Relaxed structures: BaSr2Ti3O9

One point defect at a time was put into BaSr2Ti3O9: O vacancy (site 1 of 2); O vacancy (site 2 of 2); Sr vacancy. The perfect cell has 30 atoms. Its lattice was held, and the atoms relaxed.

A neutral O vacancy (site 2 of 2) in BaSr2Ti3O9 (P-3m1), 30-atom cell, spin-polarized, relaxed in PBE:
{"group": "C2/m", "cell": {"a": 9.715, "b": 5.609, "c": 13.727, "beta": 90.0}, "sites": [["Ba", "2a", 0, 0, 0], ["Ba", "2c", 0, 0, 0.5], ["O", "2d", 0, 0.5, 0.5], ["O", "4e", 0.25, 0.25, 0], ["O", "4f", 0.25, 0.25, 0.5], ["O", "4i", 0.1711, 0, 0.1725], ["O", "4i", 0.1722, 0, 0.6738], ["O", "8j", 0.0761, 0.2582, 0.8395], ["O", "8j", 0.0788, 0.2509, 0.3315], ["Sr", "4i", 0.1642, 0.5, 0.1756], ["Sr", "4i", 0.1671, 0.5, 0.6613], ["Ti", "4i", 0.0044, 0, 0.7458], ["Ti", "4i", 0.1642, 0.5, 0.4177], ["Ti", "4i", 0.1809, 0.5, 0.9066]]}
